Relaxed structures: CdMgS2

A uniaxial stress strained CdMgS2 along [001]. Positive strain is tensile. The atoms and the rest of the lattice relaxed, so that the only stress is the imposed one.

CdMgS2 (Pmn21), relaxed in optB88-vdW (VASP):
{"group": "Pmn2_1", "cell": {"a": 4.094, "b": 8.181, "c": 5.782}, "sites": [["Cd", "2a", 0, 0.1311, 0.998], ["Mg", "2a", 0, 0.6205, 0.9927], ["S", "2a", 0, 0.3856, 0.2573], ["S", "2a", 0, 0.8666, 0.2326]]}

CdMgS2 (Pmn21), relaxed in r2SCAN+D3(BJ)-ATM (our DFT code):
{"group": "Pmn2_1", "cell": {"a": 4.064, "b": 8.122, "c": 5.741}, "sites": [["Cd", "2a", 0, 0.1304, 0.9974], ["Mg", "2a", 0, 0.6211, 0.9932], ["S", "2a", 0, 0.384, 0.2558], ["S", "2a", 0, 0.8678, 0.2341]]}

CdMgS2 (Pmn21), relaxed in r2SCAN-L (VASP):
{"group": "Pmn2_1", "cell": {"a": 4.062, "b": 8.128, "c": 5.773}, "sites": [["Cd", "2a", 0, 0.1315, 0.9982], ["Mg", "2a", 0, 0.6202, 0.9929], ["S", "2a", 0, 0.3862, 0.2578], ["S", "2a", 0, 0.8659, 0.2316]]}

CdMgS2 (Pmn21), -2.4% uniaxial strain along [001], relaxed in r2SCAN (our DFT code):
{"group": "Pmn2_1", "cell": {"a": 4.122, "b": 8.235, "c": 5.626}, "sites": [["Cd", "2a", 0, 0.1304, 0.9973], ["Mg", "2a", 0, 0.6213, 0.9931], ["S", "2a", 0, 0.3839, 0.2561], ["S", "2a", 0, 0.868, 0.2339]]}

CdMgS2 (Pmn21), -2.4% uniaxial strain along [001], relaxed in PBEsol (our DFT code):
{"group": "Pmn2_1", "cell": {"a": 4.106, "b": 8.179, "c": 5.596}, "sites": [["Cd", "2a", 0, 0.1298, 0.9967], ["Mg", "2a", 0, 0.6223, 0.9928], ["S", "2a", 0, 0.3825, 0.2545], ["S", "2a", 0, 0.8696, 0.2365]]}

CdMgS2 (Pmn21), -2.4% uniaxial strain along [001], relaxed in optB88-vdW (VASP):
{"group": "Pmn2_1", "cell": {"a": 4.136, "b": 8.262, "c": 5.643}, "sites": [["Cd", "2a", 0, 0.1312, 0.9981], ["Mg", "2a", 0, 0.6206, 0.9924], ["S", "2a", 0, 0.3856, 0.2579], ["S", "2a", 0, 0.8667, 0.2321]]}

CdMgS2 (Pmn21), -2.4% uniaxial strain along [001], relaxed in r2SCAN+D3(BJ)-ATM (our DFT code):
{"group": "Pmn2_1", "cell": {"a": 4.106, "b": 8.203, "c": 5.603}, "sites": [["Cd", "2a", 0, 0.1305, 0.9975], ["Mg", "2a", 0, 0.6212, 0.993], ["S", "2a", 0, 0.384, 0.2564], ["S", "2a", 0, 0.8679, 0.2337]]}

CdMgS2 (Pmn21), -2.4% uniaxial strain along [001], relaxed in r2SCAN-L (VASP):
{"group": "Pmn2_1", "cell": {"a": 4.101, "b": 8.22, "c": 5.634}, "sites": [["Cd", "2a", 0, 0.1315, 0.9985], ["Mg", "2a", 0, 0.62, 0.9931], ["S", "2a", 0, 0.386, 0.2582], ["S", "2a", 0, 0.866, 0.2307]]}

CdMgS2 (Pmn21), -1.2% uniaxial strain along [001], relaxed in r2SCAN (our DFT code):
{"group": "Pmn2_1", "cell": {"a": 4.101, "b": 8.194, "c": 5.695}, "sites": [["Cd", "2a", 0, 0.1303, 0.9973], ["Mg", "2a", 0, 0.6212, 0.9932], ["S", "2a", 0, 0.3839, 0.2558], ["S", "2a", 0, 0.8679, 0.2342]]}

CdMgS2 (Pmn21), -1.2% uniaxial strain along [001], relaxed in PBEsol (our DFT code):
{"group": "Pmn2_1", "cell": {"a": 4.085, "b": 8.138, "c": 5.664}, "sites": [["Cd", "2a", 0, 0.1298, 0.9967], ["Mg", "2a", 0, 0.6223, 0.9929], ["S", "2a", 0, 0.3826, 0.2542], ["S", "2a", 0, 0.8696, 0.2367]]}

CdMgS2 (Pmn21), -1.2% uniaxial strain along [001], relaxed in optB88-vdW (VASP):
{"group": "Pmn2_1", "cell": {"a": 4.114, "b": 8.222, "c": 5.713}, "sites": [["Cd", "2a", 0, 0.1311, 0.9981], ["Mg", "2a", 0, 0.6206, 0.9925], ["S", "2a", 0, 0.3856, 0.2576], ["S", "2a", 0, 0.8666, 0.2323]]}

CdMgS2 (Pmn21), -1.2% uniaxial strain along [001], relaxed in r2SCAN+D3(BJ)-ATM (our DFT code):
{"group": "Pmn2_1", "cell": {"a": 4.085, "b": 8.162, "c": 5.672}, "sites": [["Cd", "2a", 0, 0.1305, 0.9974], ["Mg", "2a", 0, 0.6211, 0.9931], ["S", "2a", 0, 0.384, 0.2561], ["S", "2a", 0, 0.8678, 0.2339]]}

CdMgS2 (Pmn21), -1.2% uniaxial strain along [001], relaxed in r2SCAN-L (VASP):
{"group": "Pmn2_1", "cell": {"a": 4.082, "b": 8.174, "c": 5.704}, "sites": [["Cd", "2a", 0, 0.1324, 0.9982], ["Mg", "2a", 0, 0.6211, 0.9931], ["S", "2a", 0, 0.3866, 0.258], ["S", "2a", 0, 0.8667, 0.2311]]}

CdMgS2 (Pmn21), +1.2% uniaxial strain along [001], relaxed in r2SCAN (our DFT code):
{"group": "Pmn2_1", "cell": {"a": 4.06, "b": 8.114, "c": 5.834}, "sites": [["Cd", "2a", 0, 0.1302, 0.9972], ["Mg", "2a", 0, 0.6211, 0.9934], ["S", "2a", 0, 0.3838, 0.2553], ["S", "2a", 0, 0.8678, 0.2346]]}

CdMgS2 (Pmn21), +1.2% uniaxial strain along [001], relaxed in PBEsol (our DFT code):
{"group": "Pmn2_1", "cell": {"a": 4.043, "b": 8.058, "c": 5.802}, "sites": [["Cd", "2a", 0, 0.1296, 0.9968], ["Mg", "2a", 0, 0.6221, 0.993], ["S", "2a", 0, 0.3825, 0.2536], ["S", "2a", 0, 0.8694, 0.2372]]}

CdMgS2 (Pmn21), +1.2% uniaxial strain along [001], relaxed in optB88-vdW (VASP):
{"group": "Pmn2_1", "cell": {"a": 4.073, "b": 8.141, "c": 5.851}, "sites": [["Cd", "2a", 0, 0.131, 0.9979], ["Mg", "2a", 0, 0.6204, 0.9928], ["S", "2a", 0, 0.3856, 0.257], ["S", "2a", 0, 0.8665, 0.2328]]}

CdMgS2 (Pmn21), +1.2% uniaxial strain along [001], relaxed in r2SCAN+D3(BJ)-ATM (our DFT code):
{"group": "Pmn2_1", "cell": {"a": 4.043, "b": 8.082, "c": 5.809}, "sites": [["Cd", "2a", 0, 0.1304, 0.9973], ["Mg", "2a", 0, 0.621, 0.9933], ["S", "2a", 0, 0.384, 0.2555], ["S", "2a", 0, 0.8677, 0.2343]]}

CdMgS2 (Pmn21), +1.2% uniaxial strain along [001], relaxed in r2SCAN-L (VASP):
{"group": "Pmn2_1", "cell": {"a": 4.043, "b": 8.086, "c": 5.842}, "sites": [["Cd", "2a", 0, 0.1312, 0.9979], ["Mg", "2a", 0, 0.6198, 0.9929], ["S", "2a", 0, 0.386, 0.2576], ["S", "2a", 0, 0.8657, 0.232]]}

CdMgS2 (Pmn21), +2.4% uniaxial strain along [001], relaxed in r2SCAN (our DFT code):
{"group": "Pmn2_1", "cell": {"a": 4.039, "b": 8.075, "c": 5.903}, "sites": [["Cd", "2a", 0, 0.1301, 0.9972], ["Mg", "2a", 0, 0.621, 0.9935], ["S", "2a", 0, 0.3838, 0.255], ["S", "2a", 0, 0.8677, 0.2348]]}

CdMgS2 (Pmn21), +2.4% uniaxial strain along [001], relaxed in PBEsol (our DFT code):
{"group": "Pmn2_1", "cell": {"a": 4.022, "b": 8.018, "c": 5.871}, "sites": [["Cd", "2a", 0, 0.1295, 0.9968], ["Mg", "2a", 0, 0.6221, 0.9931], ["S", "2a", 0, 0.3825, 0.2533], ["S", "2a", 0, 0.8693, 0.2374]]}

CdMgS2 (Pmn21), +2.4% uniaxial strain along [001], relaxed in optB88-vdW (VASP):
{"group": "Pmn2_1", "cell": {"a": 4.052, "b": 8.101, "c": 5.921}, "sites": [["Cd", "2a", 0, 0.1309, 0.9979], ["Mg", "2a", 0, 0.6204, 0.9929], ["S", "2a", 0, 0.3856, 0.2567], ["S", "2a", 0, 0.8664, 0.233]]}

CdMgS2 (Pmn21), +2.4% uniaxial strain along [001], relaxed in r2SCAN+D3(BJ)-ATM (our DFT code):
{"group": "Pmn2_1", "cell": {"a": 4.023, "b": 8.042, "c": 5.878}, "sites": [["Cd", "2a", 0, 0.1303, 0.9973], ["Mg", "2a", 0, 0.621, 0.9934], ["S", "2a", 0, 0.384, 0.2552], ["S", "2a", 0, 0.8677, 0.2345]]}

CdMgS2 (Pmn21), +2.4% uniaxial strain along [001], relaxed in r2SCAN-L (VASP):
{"group": "Pmn2_1", "cell": {"a": 4.019, "b": 8.05, "c": 5.912}, "sites": [["Cd", "2a", 0, 0.1314, 0.9979], ["Mg", "2a", 0, 0.6204, 0.9935], ["S", "2a", 0, 0.3861, 0.2571], ["S", "2a", 0, 0.866, 0.2319]]}

CdMgS2 (Pmn21), +2.4% uniaxial strain along [001], other dimensions held, relaxed in r2SCAN (our DFT code):
{"group": "Pmn2_1", "cell": {"a": 4.08, "b": 8.154, "c": 5.903}, "sites": [["Cd", "2a", 0, 0.1299, 0.997], ["Mg", "2a", 0, 0.6212, 0.9936], ["S", "2a", 0, 0.3835, 0.2548], ["S", "2a", 0, 0.8679, 0.2351]]}

CdMgS2 (Pmn21), +2.4% uniaxial strain along [001], other dimensions held, relaxed in PBEsol (our DFT code):
{"group": "Pmn2_1", "cell": {"a": 4.064, "b": 8.098, "c": 5.871}, "sites": [["Cd", "2a", 0, 0.1292, 0.9966], ["Mg", "2a", 0, 0.6222, 0.9932], ["S", "2a", 0, 0.3821, 0.253], ["S", "2a", 0, 0.8695, 0.2377]]}

CdMgS2 (Pmn21), +2.4% uniaxial strain along [001], other dimensions held, relaxed in optB88-vdW (VASP):
{"group": "Pmn2_1", "cell": {"a": 4.094, "b": 8.181, "c": 5.921}, "sites": [["Cd", "2a", 0, 0.1306, 0.9977], ["Mg", "2a", 0, 0.6204, 0.993], ["S", "2a", 0, 0.3852, 0.2565], ["S", "2a", 0, 0.8665, 0.2333]]}

CdMgS2 (Pmn21), +2.4% uniaxial strain along [001], other dimensions held, relaxed in r2SCAN+D3(BJ)-ATM (our DFT code):
{"group": "Pmn2_1", "cell": {"a": 4.064, "b": 8.122, "c": 5.878}, "sites": [["Cd", "2a", 0, 0.13, 0.9971], ["Mg", "2a", 0, 0.6211, 0.9935], ["S", "2a", 0, 0.3836, 0.255], ["S", "2a", 0, 0.8678, 0.2348]]}

CdMgS2 (Pmn21), +2.4% uniaxial strain along [001], other dimensions held, relaxed in r2SCAN-L (VASP):
{"group": "Pmn2_1", "cell": {"a": 4.062, "b": 8.128, "c": 5.912}, "sites": [["Cd", "2a", 0, 0.132, 0.9975], ["Mg", "2a", 0, 0.6215, 0.9937], ["S", "2a", 0, 0.3862, 0.257], ["S", "2a", 0, 0.8669, 0.2323]]}
